Relaxed structures: BiTe3

In BiTe3, every Te atom was replaced by S or Se. Each began in the structure of BiTe3, and the atoms and the lattice relaxed within its symmetry.

BiTe3 (R3m), unstable to distortion according to a learned potential, relaxed in PBEsol (GPAW):
{"group": "R3m", "cell": {"a": 4.171, "c": 24.897}, "sites": [["Bi", "3a", 0, 0, 0.3928], ["Te", "3a", 0, 0, 0.2236], ["Te", "3a", 0, 0, 0.8055], ["Te", "3a", 0, 0, 0.9766]]}

BiSe3 (R3m), unstable to distortion according to a learned potential, relaxed in PBEsol (GPAW):
{"group": "R3m", "cell": {"a": 3.902, "c": 22.415}, "sites": [["Bi", "3a", 0, 0, 0.6071], ["Se", "3a", 0, 0, 0.0265], ["Se", "3a", 0, 0, 0.1915], ["Se", "3a", 0, 0, 0.7764]]}
